Relaxed structures: Mn3Sn

In Mn3Sn at 2 GPa, every Sn atom was replaced by Co, Ir or Pb. Each began in the structure of Mn3Sn, and the atoms and the lattice relaxed at 2 GPa within its symmetry.

Mn3Sn (P63/mmc), at 2 GPa, spin-polarized, relaxed in r2SCAN:
{"group": "P6_3/mmc", "cell": {"a": 5.698, "c": 4.562}, "sites": [["Mn", "6h", 0.1635, 0.327, 0.75], ["Sn", "2c", "1/3", "2/3", 0.25]]}

Mn3Sn (P63/mmc), at 2 GPa, spin-polarized, relaxed in HSE06:
{"group": "P6_3/mmc", "cell": {"a": 5.948, "c": 4.677}, "sites": [["Mn", "6h", 0.1624, 0.3248, 0.75], ["Sn", "2c", "1/3", "2/3", 0.25]]}

Mn3Co (P63/mmc), at 2 GPa, relaxed in r2SCAN:
{"group": "P6_3/mmc", "cell": {"a": 4.908, "c": 3.897}, "sites": [["Co", "2c", "1/3", "2/3", 0.25], ["Mn", "6h", 0.1621, 0.3241, 0.75]]}

Mn3Co (P63/mmc), at 2 GPa, relaxed in PBEsol:
{"group": "P6_3/mmc", "cell": {"a": 4.895, "c": 3.888}, "sites": [["Co", "2c", "1/3", "2/3", 0.25], ["Mn", "6h", 0.1624, 0.3248, 0.75]]}

Mn3Co (P63/mmc), at 2 GPa, relaxed in HSE06:
{"group": "P6_3/mmc", "cell": {"a": 4.882, "c": 3.85}, "sites": [["Co", "2c", "1/3", "2/3", 0.25], ["Mn", "6h", 0.1592, 0.3183, 0.75]]}

Mn3Ir (P63/mmc), at 2 GPa, relaxed in r2SCAN:
{"group": "P6_3/mmc", "cell": {"a": 5.117, "c": 3.995}, "sites": [["Ir", "2c", "1/3", "2/3", 0.25], ["Mn", "6h", 0.1558, 0.3117, 0.75]]}

Mn3Ir (P63/mmc), at 2 GPa, relaxed in PBEsol:
{"group": "P6_3/mmc", "cell": {"a": 5.094, "c": 3.989}, "sites": [["Ir", "2c", "1/3", "2/3", 0.25], ["Mn", "6h", 0.1569, 0.3138, 0.75]]}

Mn3Ir (P63/mmc), at 2 GPa, relaxed in HSE06:
{"group": "P6_3/mmc", "cell": {"a": 5.105, "c": 3.936}, "sites": [["Ir", "2c", "1/3", "2/3", 0.25], ["Mn", "6h", 0.1517, 0.3033, 0.75]]}

Mn3Pb (P63/mmc), at 2 GPa, spin-polarized, relaxed in r2SCAN:
{"group": "P6_3/mmc", "cell": {"a": 5.91, "c": 4.643}, "sites": [["Mn", "6h", 0.1577, 0.3155, 0.75], ["Pb", "2c", "1/3", "2/3", 0.25]]}

Mn3Pb (P63/mmc), at 2 GPa, spin-polarized, relaxed in PBEsol:
{"group": "P6_3/mmc", "cell": {"a": 5.483, "c": 4.25}, "sites": [["Mn", "6h", 0.1448, 0.2895, 0.75], ["Pb", "2c", "1/3", "2/3", 0.25]]}

Mn3Pb (P63/mmc), at 2 GPa, spin-polarized, relaxed in HSE06:
{"group": "P6_3/mmc", "cell": {"a": 6.103, "c": 4.733}, "sites": [["Mn", "6h", 0.1579, 0.3159, 0.75], ["Pb", "2c", "1/3", "2/3", 0.25]]}
